Relaxed structures: InGaSeTe

In InGaSeTe, one Te atom in 8 (next to 3 Ga) was replaced by As, Sb or I. All runs used one cell of 32 atoms, in which the atoms and the lattice relaxed.

InGaSeTe (P3m1), relaxed in PBE+D3(BJ) (VASP):
{"group": "P3m1", "cell": {"a": 4.061, "c": 16.782}, "sites": [["Ga", "1b", "1/3", "2/3", 0.6678], ["Ga", "1c", "2/3", "1/3", 0.1688], ["In", "1b", "1/3", "2/3", 0.8233], ["In", "1c", "2/3", "1/3", 0.3257], ["Se", "1b", "1/3", "2/3", 0.1071], ["Se", "1b", "1/3", "2/3", 0.4014], ["Te", "1c", "2/3", "1/3", 0.591], ["Te", "1c", "2/3", "1/3", 0.9148]]}

As substituting for Te (next to 3 Ga) in InGaSeTe (P3m1), 1 in 8, spin-polarized, relaxed in PBE+D3(BJ) (VASP):
{"group": "P3m1", "cell": {"a": 8.078, "c": 16.602}, "sites": [["As", "1a", 0, 0, 0.4098], ["Ga", "1a", 0, 0, 0.8302], ["Ga", "1b", "1/3", "2/3", 0.3342], ["Ga", "3d", 0.3062, 0.1531, 0.3382], ["Ga", "3d", 0.5001, 0.0002, 0.8303], ["In", "1a", 0, 0, 0.6716], ["In", "1b", "1/3", "2/3", 0.1772], ["In", "3d", 0.3306, 0.1653, 0.1805], ["In", "3d", 0.5003, 0.0005, 0.6716], ["Se", "1b", "1/3", "2/3", 0.5954], ["Se", "1b", "1/3", "2/3", 0.8941], ["Se", "3d", 0.3327, 0.1664, 0.5947], ["Se", "3d", 0.3332, 0.1666, 0.8941], ["Te", "1a", 0, 0, 0.0829], ["Te", "3d", 0.5012, 0.0025, 0.407], ["Te", "3d", 0.5014, 0.0028, 0.0851]]}

Sb substituting for Te (next to 3 Ga) in InGaSeTe (P3m1), 1 in 8, spin-polarized, relaxed in PBE+D3(BJ) (VASP):
{"group": "P3m1", "cell": {"a": 8.168, "c": 16.519}, "sites": [["Ga", "1a", 0, 0, 0.8327], ["Ga", "1b", "1/3", "2/3", 0.3335], ["Ga", "3d", 0.3188, 0.1594, 0.3362], ["Ga", "3d", 0.5003, 0.0005, 0.8318], ["In", "1a", 0, 0, 0.6732], ["In", "1b", "1/3", "2/3", 0.1753], ["In", "3d", 0.3332, 0.1666, 0.1775], ["In", "3d", 0.5003, 0.0005, 0.6717], ["Sb", "1a", 0, 0, 0.416], ["Se", "1b", "1/3", "2/3", 0.5965], ["Se", "1b", "1/3", "2/3", 0.8932], ["Se", "3d", 0.3317, 0.1658, 0.5962], ["Se", "3d", 0.3338, 0.1669, 0.894], ["Te", "1a", 0, 0, 0.0848], ["Te", "3d", 0.5007, 0.0014, 0.0845], ["Te", "3d", 0.5012, 0.0024, 0.4062]]}

I substituting for Te (next to 3 Ga) in InGaSeTe (P3m1), 1 in 8, spin-polarized, relaxed in PBE+D3(BJ) (VASP):
{"group": "P3m1", "cell": {"a": 8.127, "c": 16.794}, "sites": [["Ga", "1a", 0, 0, 0.8328], ["Ga", "1b", "1/3", "2/3", 0.333], ["Ga", "3d", 0.3627, 0.1813, 0.3295], ["Ga", "3d", 0.5001, 0.0003, 0.8323], ["I", "1a", 0, 0, 0.4031], ["In", "1a", 0, 0, 0.6758], ["In", "1b", "1/3", "2/3", 0.177], ["In", "3d", 0.3378, 0.1689, 0.1732], ["In", "3d", 0.5002, 0.0005, 0.6752], ["Se", "1b", "1/3", "2/3", 0.599], ["Se", "1b", "1/3", "2/3", 0.8944], ["Se", "3d", 0.3325, 0.1662, 0.5988], ["Se", "3d", 0.3331, 0.1666, 0.8946], ["Te", "1a", 0, 0, 0.0854], ["Te", "3d", 0.0035, 0.5017, 0.4143], ["Te", "3d", 0.0044, 0.5022, 0.082]]}
